Relaxed structures: ZrAuAg2

In ZrAuAg2, every Au atom was replaced by Cu, Zn or Cd. Each began in the structure of ZrAuAg2, and the atoms and the lattice relaxed within its symmetry.

ZrAuAg2 (I-4m2), relaxed in PBEsol (our DFT code):
{"group": "I-4m2", "cell": {"a": 4.414, "c": 7.313}, "sites": [["Ag", "2b", 0, 0, 0.5], ["Ag", "2d", 0, 0.5, 0.75], ["Au", "2c", 0, 0.5, 0.25], ["Zr", "2a", 0, 0, 0]]}

ZrAuAg2 (I-4m2), relaxed in r2SCAN+SOC (our DFT code):
{"group": "I-4m2", "cell": {"a": 4.459, "c": 7.347}, "sites": [["Ag", "2b", 0, 0, 0.5], ["Ag", "2d", 0, 0.5, 0.75], ["Au", "2c", 0, 0.5, 0.25], ["Zr", "2a", 0, 0, 0]]}

ZrAuAg2 (I-4m2), relaxed in r2SCAN-L (VASP):
{"group": "I-4m2", "cell": {"a": 4.474, "c": 7.461}, "sites": [["Ag", "2b", 0, 0, 0.5], ["Ag", "2d", 0, 0.5, 0.75], ["Au", "2c", 0, 0.5, 0.25], ["Zr", "2a", 0, 0, 0]]}

ZrCuAg2 (started in I-4m2), unstable to distortion according to a learned potential, relaxed in PBEsol (our DFT code):
{"group": "F-43m", "cell": {"a": 6.418}, "sites": [["Ag", "4b", 0, 0, 0.5], ["Ag", "4d", 0.25, 0.25, 0.75], ["Cu", "4c", 0.25, 0.25, 0.25], ["Zr", "4a", 0, 0, 0]]}

ZrCuAg2 (I-4m2), unstable to distortion according to a learned potential, relaxed in r2SCAN+SOC (our DFT code):
{"group": "I-4m2", "cell": {"a": 4.579, "c": 6.474}, "sites": [["Ag", "2b", 0, 0, 0.5], ["Ag", "2d", 0, 0.5, 0.75], ["Cu", "2c", 0, 0.5, 0.25], ["Zr", "2a", 0, 0, 0]]}

ZrCuAg2 (started in I-4m2), unstable to distortion according to a learned potential, relaxed in r2SCAN-L (VASP):
{"group": "F-43m", "cell": {"a": 6.516}, "sites": [["Ag", "4b", 0, 0, 0.5], ["Ag", "4d", 0.25, 0.25, 0.75], ["Cu", "4c", 0.25, 0.25, 0.25], ["Zr", "4a", 0, 0, 0]]}

ZrZnAg2 (started in I-4m2), relaxed in PBEsol (our DFT code):
{"group": "F-43m", "cell": {"a": 6.481}, "sites": [["Ag", "4b", 0, 0, 0.5], ["Ag", "4c", 0.25, 0.25, 0.25], ["Zn", "4d", 0.25, 0.25, 0.75], ["Zr", "4a", 0, 0, 0]]}

ZrZnAg2 (started in I-4m2), relaxed in r2SCAN+SOC (our DFT code):
{"group": "F-43m", "cell": {"a": 6.536}, "sites": [["Ag", "4b", 0, 0, 0.5], ["Ag", "4c", 0.25, 0.25, 0.25], ["Zn", "4d", 0.25, 0.25, 0.75], ["Zr", "4a", 0, 0, 0]]}

ZrZnAg2 (started in I-4m2), relaxed in r2SCAN-L (VASP):
{"group": "F-43m", "cell": {"a": 6.576}, "sites": [["Ag", "4b", 0, 0, 0.5], ["Ag", "4d", 0.25, 0.25, 0.75], ["Zn", "4c", 0.25, 0.25, 0.25], ["Zr", "4a", 0, 0, 0]]}

ZrCdAg2 (started in I-4m2), unstable to distortion according to a learned potential, relaxed in PBEsol (our DFT code):
{"group": "F-43m", "cell": {"a": 6.653}, "sites": [["Ag", "4b", 0, 0, 0.5], ["Ag", "4d", 0.25, 0.25, 0.75], ["Cd", "4c", 0.25, 0.25, 0.25], ["Zr", "4a", 0, 0, 0]]}

ZrCdAg2 (started in I-4m2), unstable to distortion according to a learned potential, relaxed in r2SCAN+SOC (our DFT code):
{"group": "F-43m", "cell": {"a": 6.716}, "sites": [["Ag", "4b", 0, 0, 0.5], ["Ag", "4d", 0.25, 0.25, 0.75], ["Cd", "4c", 0.25, 0.25, 0.25], ["Zr", "4a", 0, 0, 0]]}

ZrCdAg2 (started in I-4m2), unstable to distortion according to a learned potential, relaxed in r2SCAN-L (VASP):
{"group": "F-43m", "cell": {"a": 6.762}, "sites": [["Ag", "4b", 0, 0, 0.5], ["Ag", "4d", 0.25, 0.25, 0.75], ["Cd", "4c", 0.25, 0.25, 0.25], ["Zr", "4a", 0, 0, 0]]}

ZrCuAg2 (I-4m2), held on the lattice of ZrAuAg2, relaxed in r2SCAN (our DFT code):
{"group": "I-4m2", "cell": {"a": 4.46, "c": 7.373}, "sites": [["Ag", "2b", 0, 0, 0.5], ["Ag", "2d", 0, 0.5, 0.75], ["Cu", "2c", 0, 0.5, 0.25], ["Zr", "2a", 0, 0, 0]]}

ZrCuAg2 (I-4m2), held on the lattice of ZrAuAg2, relaxed in PBEsol (our DFT code):
{"group": "I-4m2", "cell": {"a": 4.414, "c": 7.313}, "sites": [["Ag", "2b", 0, 0, 0.5], ["Ag", "2d", 0, 0.5, 0.75], ["Cu", "2c", 0, 0.5, 0.25], ["Zr", "2a", 0, 0, 0]]}

ZrCuAg2 (I-4m2), held on the lattice of ZrAuAg2, relaxed in r2SCAN+SOC (our DFT code):
{"group": "I-4m2", "cell": {"a": 4.459, "c": 7.347}, "sites": [["Ag", "2b", 0, 0, 0.5], ["Ag", "2d", 0, 0.5, 0.75], ["Cu", "2c", 0, 0.5, 0.25], ["Zr", "2a", 0, 0, 0]]}

ZrCuAg2 (I-4m2), held on the lattice of ZrAuAg2, relaxed in r2SCAN-L (VASP):
{"group": "I-4m2", "cell": {"a": 4.474, "c": 7.461}, "sites": [["Ag", "2b", 0, 0, 0.5], ["Ag", "2d", 0, 0.5, 0.75], ["Cu", "2c", 0, 0.5, 0.25], ["Zr", "2a", 0, 0, 0]]}
